Computed properties of HfTaNiSi2 (I-4m2)

HfTaNiSi2 was modelled from HfTiNiSi2 (I-4m2; itself made from HfNi2Si2 by substitution) by replacing Ti by Ta.

How was it computed?
Structure relaxed by PBEsol in the program VASP. Also run on that structure: r2SCAN (GPAW). Relaxed separately: the machine-learned potential SevenNet-l3i5.

Computing times, on virtual CPUs of a shared server
Method | k-points | One run
PBEsol (VASP) | 11×11×11 | not given
r2SCAN (GPAW) | 11×11×11 | 7.8 min on 6 CPUs
SevenNet-l3i5 | n/a | under 1 s on 1 CPU
One run is the wall time to compute the 5-atom cell from scratch, at fixed geometry with those k-points, plus any analysis of its bands, orbitals and charges, which differs between methods.

A machine-learned potential finds that this structure, once disturbed, distorts and gains at least 33 meV per atom. The density of states is a broadened average over interpolated bands, and can be 20% or more from the value at the Fermi level itself. The properties listed below are for a state with no moment on Ni.

Where are the atoms?
The crystal is tetragonal (I-4m2). Its primitive cell in extended XYZ format, in Å:
5
Lattice="0 -3.7856 0 -3.7856 0 0 1.8928 -1.8928 -5.3993" pbc="T T T"
Si -1.893 -1.893 -1.14
Si 0 -3.786 -4.259
Ta -1.893 -3.786 -2.7
Ni 0 -1.893 -2.7
Hf 0 0 0

What does the calculation predict?
Method | Formation energy (eV/atom) | Volume per atom (Å³) | Density of states at E_F (states/eV per atom)
PBEsol | −0.421 | 15.47 | 0.86
SevenNet-l3i5 | −0.477 | 15.84 | n/a
r2SCAN | n/a | n/a | 0.79

It has no band gap in PBEsol, and the states at the Fermi level are mainly Ni d, Ta d and Hf d.

What is known of its stability?
At 0 K, SevenNet-l3i5 finds it unstable, with imaginary vibration at the zone centre (down to 68i cm⁻¹).